Hexagonal Hf2Zr3VN6 from first principles

Hf2Zr3VN6 was built from Hf2Zr3MoN6 (P-62m; itself made from HfN by substitution) by replacing Mo by V.

Our DFT code relaxed the cell in r2SCAN, with our DFT code's soft PAW datasets, plane waves to 500 eV, Gaussian smearing of 0.1 eV. A copy was also relaxed with the hybrid HSE06 (our DFT code).

Computing times, on virtual CPUs of a shared AMD EPYC server
Method | k-points | One run
r2SCAN (our DFT code) | 7×7×6 | 1.7 min on 1 CPU
SCAN (VASP) | 7×7×6 | not given
TM (VASP) | 7×7×6 | not given
HSE06 (our DFT code) | 7×7×6 | 5.5 min on 12 CPUs
HSEsol (our DFT code) | 7×7×6 | 4.5 min on 12 CPUs
One run is the wall time to compute the 12-atom cell from scratch, at fixed geometry with those k-points, plus any analysis of its bands, orbitals and charges, which differs between methods.

r2SCAN tends to overstate a metal's moments. HSE06 tends to make a metal's bands too wide and its moments too large, so a GGA is often nearer to measurement. Bulk Hf2Zr3VN6 was computed with parallel spins. At its relaxed geometry under PBEsol, one antiparallel start ends within 15 meV per magnetic atom, so the true order is left open. That test may not hold for r2SCAN, which finds much larger moments.

The crystal is hexagonal (P-62m). Its primitive cell in JSON:
{"lattice_angstrom": [[5.3909, 0.0, 0.0], [-2.6955, 4.6687, 0.0], [0.0, 0.0, 5.4621]], "species": ["N", "N", "N", "N", "N", "N", "Zr", "Zr", "Zr", "V", "Hf", "Hf"], "fractional": [[0.3313, 0.0, 0.7572], [0.3313, 0.0, 0.2428], [0.6687, 0.6687, 0.7572], [0.6687, 0.6687, 0.2428], [0.0, 0.3313, 0.7572], [0.0, 0.3313, 0.2428], [0.674, 0.0, 0.5], [0.0, 0.674, 0.5], [0.326, 0.326, 0.5], [0.0, 0.0, 0.0], [0.6667, 0.3333, 0.0], [0.3333, 0.6667, 0.0]]}

Property | r2SCAN | HSE06
Formation energy (eV/atom) | −1.735 | −1.666
Spin moment per atom (μB) | 0.07 | 0.08
Volume per atom (Å³) | 11.46 | 11.38

It has no band gap in r2SCAN, and the states at the Fermi level are mainly Zr d and V d. It has none in HSE06 or HSEsol either.

At 0 K, PBEsol in our DFT code finds no imaginary vibration at the zone centre, though the machine-learned potential SevenNet-l3i5 finds it unstable, with imaginary vibration at the zone centre (down to 45i cm⁻¹).